Relaxed structures: NbMn4In

In NbMn4In, every In atom was replaced by Mg, Al, Cd or Pb. Each began in the structure of NbMn4In, and the atoms and the lattice relaxed within its symmetry.

NbMn4In (F-43m), spin-polarized, relaxed in LDA (VASP) (doubtful):
{"group": "F-43m", "cell": {"a": 6.721}, "sites": [["In", "4c", 0.25, 0.25, 0.25], ["Mn", "16e", 0.1244, 0.1244, 0.6244], ["Nb", "4a", 0, 0, 0]]}

NbMn4In (F-43m), spin-polarized, relaxed in MS-B86bl (VASP) (doubtful):
{"group": "F-43m", "cell": {"a": 6.848}, "sites": [["In", "4c", 0.25, 0.25, 0.25], ["Mn", "16e", 0.1244, 0.1244, 0.6244], ["Nb", "4a", 0, 0, 0]]}

NbMn4In (F-43m), spin-polarized, relaxed in HSE12s (our DFT code):
{"group": "F-43m", "cell": {"a": 7.664}, "sites": [["In", "4c", 0.25, 0.25, 0.25], ["Mn", "16e", 0.1271, 0.1271, 0.6271], ["Nb", "4a", 0, 0, 0]]}

NbMn4In (F-43m), spin-polarized, relaxed in HSE06 (our DFT code):
{"group": "F-43m", "cell": {"a": 7.559}, "sites": [["In", "4c", 0.25, 0.25, 0.25], ["Mn", "16e", 0.1272, 0.1272, 0.6272], ["Nb", "4a", 0, 0, 0]]}

NbMn4Mg (F-43m), spin-polarized, relaxed in PBEsol (our DFT code):
{"group": "F-43m", "cell": {"a": 6.713}, "sites": [["Mg", "4c", 0.25, 0.25, 0.25], ["Mn", "16e", 0.1247, 0.1247, 0.6247], ["Nb", "4a", 0, 0, 0]]}

NbMn4Mg (F-43m), spin-polarized, relaxed in LDA (VASP) (doubtful):
{"group": "F-43m", "cell": {"a": 6.654}, "sites": [["Mg", "4c", 0.25, 0.25, 0.25], ["Mn", "16e", 0.1245, 0.1245, 0.6245], ["Nb", "4a", 0, 0, 0]]}

NbMn4Mg (F-43m), spin-polarized, relaxed in MS-B86bl (VASP) (doubtful):
{"group": "F-43m", "cell": {"a": 6.769}, "sites": [["Mg", "4c", 0.25, 0.25, 0.25], ["Mn", "16e", 0.125, 0.125, 0.625], ["Nb", "4a", 0, 0, 0]]}

NbMn4Mg (F-43m), spin-polarized, relaxed in HSE06 (our DFT code):
{"group": "F-43m", "cell": {"a": 7.583}, "sites": [["Mg", "4c", 0.25, 0.25, 0.25], ["Mn", "16e", 0.1273, 0.1273, 0.6273], ["Nb", "4a", 0, 0, 0]]}

NbMn4Al (F-43m), spin-polarized, relaxed in PBEsol (our DFT code):
{"group": "F-43m", "cell": {"a": 6.65}, "sites": [["Al", "4c", 0.25, 0.25, 0.25], ["Mn", "16e", 0.1241, 0.1241, 0.6241], ["Nb", "4a", 0, 0, 0]]}

NbMn4Al (F-43m), spin-polarized, relaxed in LDA (VASP) (doubtful):
{"group": "F-43m", "cell": {"a": 6.591}, "sites": [["Al", "4c", 0.25, 0.25, 0.25], ["Mn", "16e", 0.1238, 0.1238, 0.6238], ["Nb", "4a", 0, 0, 0]]}

NbMn4Al (F-43m), spin-polarized, relaxed in MS-B86bl (VASP) (doubtful):
{"group": "F-43m", "cell": {"a": 6.692}, "sites": [["Al", "4c", 0.25, 0.25, 0.25], ["Mn", "16e", 0.1246, 0.1246, 0.6246], ["Nb", "4a", 0, 0, 0]]}

NbMn4Al (F-43m), spin-polarized, relaxed in HSE06 (our DFT code):
{"group": "F-43m", "cell": {"a": 7.449}, "sites": [["Al", "4c", 0.25, 0.25, 0.25], ["Mn", "16e", 0.1269, 0.1269, 0.6269], ["Nb", "4a", 0, 0, 0]]}

NbMn4Cd (F-43m), spin-polarized, relaxed in PBEsol (our DFT code):
{"group": "F-43m", "cell": {"a": 6.756}, "sites": [["Cd", "4c", 0.25, 0.25, 0.25], ["Mn", "16e", 0.1242, 0.1242, 0.6242], ["Nb", "4a", 0, 0, 0]]}

NbMn4Cd (F-43m), spin-polarized, relaxed in LDA (VASP) (doubtful):
{"group": "F-43m", "cell": {"a": 6.697}, "sites": [["Cd", "4c", 0.25, 0.25, 0.25], ["Mn", "16e", 0.1242, 0.1242, 0.6242], ["Nb", "4a", 0, 0, 0]]}

NbMn4Cd (F-43m), spin-polarized, relaxed in MS-B86bl (VASP) (doubtful):
{"group": "F-43m", "cell": {"a": 6.812}, "sites": [["Cd", "4c", 0.25, 0.25, 0.25], ["Mn", "16e", 0.1254, 0.1254, 0.6254], ["Nb", "4a", 0, 0, 0]]}

NbMn4Cd (F-43m), spin-polarized, relaxed in HSE06 (our DFT code):
{"group": "F-43m", "cell": {"a": 7.536}, "sites": [["Cd", "4c", 0.25, 0.25, 0.25], ["Mn", "16e", 0.1272, 0.1272, 0.6272], ["Nb", "4a", 0, 0, 0]]}

NbMn4Pb (F-43m), spin-polarized, relaxed in PBEsol (our DFT code):
{"group": "F-43m", "cell": {"a": 6.856}, "sites": [["Mn", "16e", 0.1247, 0.1247, 0.6247], ["Nb", "4a", 0, 0, 0], ["Pb", "4c", 0.25, 0.25, 0.25]]}

NbMn4Pb (F-43m), spin-polarized, relaxed in LDA (VASP) (doubtful):
{"group": "F-43m", "cell": {"a": 6.79}, "sites": [["Mn", "16e", 0.1245, 0.1245, 0.6245], ["Nb", "4a", 0, 0, 0], ["Pb", "4c", 0.25, 0.25, 0.25]]}

NbMn4Pb (F-43m), spin-polarized, relaxed in MS-B86bl (VASP) (doubtful):
{"group": "F-43m", "cell": {"a": 6.956}, "sites": [["Mn", "16e", 0.1253, 0.1253, 0.6253], ["Nb", "4a", 0, 0, 0], ["Pb", "4c", 0.25, 0.25, 0.25]]}

NbMn4Pb (F-43m), spin-polarized, relaxed in HSE12s (our DFT code):
{"group": "F-43m", "cell": {"a": 7.814}, "sites": [["Mn", "16e", 0.1271, 0.1271, 0.6271], ["Nb", "4a", 0, 0, 0], ["Pb", "4c", 0.25, 0.25, 0.25]]}

NbMn4Pb (F-43m), spin-polarized, relaxed in HSE06 (our DFT code):
{"group": "F-43m", "cell": {"a": 7.65}, "sites": [["Mn", "16e", 0.1271, 0.1271, 0.6271], ["Nb", "4a", 0, 0, 0], ["Pb", "4c", 0.25, 0.25, 0.25]]}

NbMn4Cd (F-43m), held on the lattice of NbMn4In, spin-polarized, relaxed in r2SCAN (our DFT code):
{"group": "F-43m", "cell": {"a": 7.409}, "sites": [["Cd", "4c", 0.25, 0.25, 0.25], ["Mn", "16e", 0.127, 0.127, 0.627], ["Nb", "4a", 0, 0, 0]]}

NbMn4Cd (F-43m), held on the lattice of NbMn4In, spin-polarized, relaxed in PBEsol (our DFT code):
{"group": "F-43m", "cell": {"a": 6.784}, "sites": [["Cd", "4c", 0.25, 0.25, 0.25], ["Mn", "16e", 0.1241, 0.1241, 0.6241], ["Nb", "4a", 0, 0, 0]]}

NbMn4Cd (F-43m), held on the lattice of NbMn4In, spin-polarized, relaxed in LDA (VASP) (doubtful):
{"group": "F-43m", "cell": {"a": 6.721}, "sites": [["Cd", "4c", 0.25, 0.25, 0.25], ["Mn", "16e", 0.1243, 0.1243, 0.6243], ["Nb", "4a", 0, 0, 0]]}

NbMn4Cd (F-43m), held on the lattice of NbMn4In, spin-polarized, relaxed in MS-B86bl (VASP) (doubtful):
{"group": "F-43m", "cell": {"a": 6.839}, "sites": [["Cd", "4c", 0.25, 0.25, 0.25], ["Mn", "16e", 0.1262, 0.1262, 0.6262], ["Nb", "4a", 0, 0, 0]]}

NbMn4Cd (F-43m), held on the lattice of NbMn4In, spin-polarized, relaxed in HSE06 (our DFT code):
{"group": "F-43m", "cell": {"a": 7.56}, "sites": [["Cd", "4c", 0.25, 0.25, 0.25], ["Mn", "16e", 0.1272, 0.1272, 0.6272], ["Nb", "4a", 0, 0, 0]]}
